Relaxed structures: InAlO3

In InAlO3, every In atom was replaced by Ga or Bi. Each began in the structure of InAlO3, and the atoms and the lattice relaxed within its symmetry.

GaAlO3 (R-3c), held on the lattice of InAlO3, relaxed in PBEsol (VASP):
{"group": "R-3c", "cell": {"a": 5.182, "c": 12.843}, "sites": [["Al", "6b", 0, 0, 0], ["Ga", "6a", 0, 0, 0.25], ["O", "18e", 0, 0.362, 0.75]]}
